Relaxed structures: CsYbCl3

In CsYbCl3, every Yb atom was replaced by Hg or Pb. Each began in the structure of CsYbCl3, and the atoms and the lattice relaxed within its symmetry.

CsYbCl3 (Pm-3m), relaxed in PBEsol+SOC (our DFT code):
{"group": "Pm-3m", "cell": {"a": 5.334}, "sites": [["Cl", "3c", 0, 0.5, 0.5], ["Cs", "1a", 0, 0, 0], ["Yb", "1b", 0.5, 0.5, 0.5]]}

CsYbCl3 (Pm-3m), relaxed in M06-SX (VASP):
{"group": "Pm-3m", "cell": {"a": 5.367}, "sites": [["Cl", "3c", 0, 0.5, 0.5], ["Cs", "1a", 0, 0, 0], ["Yb", "1b", 0.5, 0.5, 0.5]]}

CsYbCl3 (Pm-3m), relaxed in HSE06 (our DFT code):
{"group": "Pm-3m", "cell": {"a": 5.493}, "sites": [["Cl", "3c", 0, 0.5, 0.5], ["Cs", "1a", 0, 0, 0], ["Yb", "1b", 0.5, 0.5, 0.5]]}

CsHgCl3 (Pm-3m), unstable to distortion according to a learned potential, relaxed in PBEsol+SOC (our DFT code):
{"group": "Pm-3m", "cell": {"a": 5.261}, "sites": [["Cl", "3c", 0, 0.5, 0.5], ["Cs", "1a", 0, 0, 0], ["Hg", "1b", 0.5, 0.5, 0.5]]}

CsHgCl3 (Pm-3m), unstable to distortion according to a learned potential, relaxed in M06-SX (VASP):
{"group": "Pm-3m", "cell": {"a": 5.335}, "sites": [["Cl", "3c", 0, 0.5, 0.5], ["Cs", "1a", 0, 0, 0], ["Hg", "1b", 0.5, 0.5, 0.5]]}

CsHgCl3 (Pm-3m), unstable to distortion according to a learned potential, relaxed in HSE06 (our DFT code):
{"group": "Pm-3m", "cell": {"a": 5.343}, "sites": [["Cl", "3c", 0, 0.5, 0.5], ["Cs", "1a", 0, 0, 0], ["Hg", "1b", 0.5, 0.5, 0.5]]}

CsPbCl3 (Pm-3m), unstable to distortion according to a learned potential, relaxed in PBEsol+SOC (our DFT code):
{"group": "Pm-3m", "cell": {"a": 5.608}, "sites": [["Cl", "3c", 0, 0.5, 0.5], ["Cs", "1a", 0, 0, 0], ["Pb", "1b", 0.5, 0.5, 0.5]]}

CsPbCl3 (Pm-3m), unstable to distortion according to a learned potential, relaxed in M06-SX (VASP):
{"group": "Pm-3m", "cell": {"a": 5.684}, "sites": [["Cl", "3c", 0, 0.5, 0.5], ["Cs", "1a", 0, 0, 0], ["Pb", "1b", 0.5, 0.5, 0.5]]}

CsPbCl3 (Pm-3m), unstable to distortion according to a learned potential, relaxed in HSE06 (our DFT code):
{"group": "Pm-3m", "cell": {"a": 5.701}, "sites": [["Cl", "3c", 0, 0.5, 0.5], ["Cs", "1a", 0, 0, 0], ["Pb", "1b", 0.5, 0.5, 0.5]]}

CsPbCl3 (Pm-3m), held on the lattice of CsYbCl3, relaxed in PBEsol (VASP) (doubtful):
{"group": "Pm-3m", "cell": {"a": 5.292}, "sites": [["Cl", "3c", 0, 0.5, 0.5], ["Cs", "1a", 0, 0, 0], ["Pb", "1b", 0.5, 0.5, 0.5]]}

CsPbCl3 (Pm-3m), held on the lattice of CsYbCl3, relaxed in PBEsol+SOC (our DFT code):
{"group": "Pm-3m", "cell": {"a": 5.335}, "sites": [["Cl", "3c", 0, 0.5, 0.5], ["Cs", "1a", 0, 0, 0], ["Pb", "1b", 0.5, 0.5, 0.5]]}

CsPbCl3 (Pm-3m), held on the lattice of CsYbCl3, relaxed in r2SCAN (our DFT code):
{"group": "Pm-3m", "cell": {"a": 5.409}, "sites": [["Cl", "3c", 0, 0.5, 0.5], ["Cs", "1a", 0, 0, 0], ["Pb", "1b", 0.5, 0.5, 0.5]]}

CsPbCl3 (Pm-3m), held on the lattice of CsYbCl3, relaxed in M06-SX (VASP):
{"group": "Pm-3m", "cell": {"a": 5.366}, "sites": [["Cl", "3c", 0, 0.5, 0.5], ["Cs", "1a", 0, 0, 0], ["Pb", "1b", 0.5, 0.5, 0.5]]}

CsPbCl3 (Pm-3m), held on the lattice of CsYbCl3, relaxed in HSE06 (our DFT code):
{"group": "Pm-3m", "cell": {"a": 5.493}, "sites": [["Cl", "3c", 0, 0.5, 0.5], ["Cs", "1a", 0, 0, 0], ["Pb", "1b", 0.5, 0.5, 0.5]]}
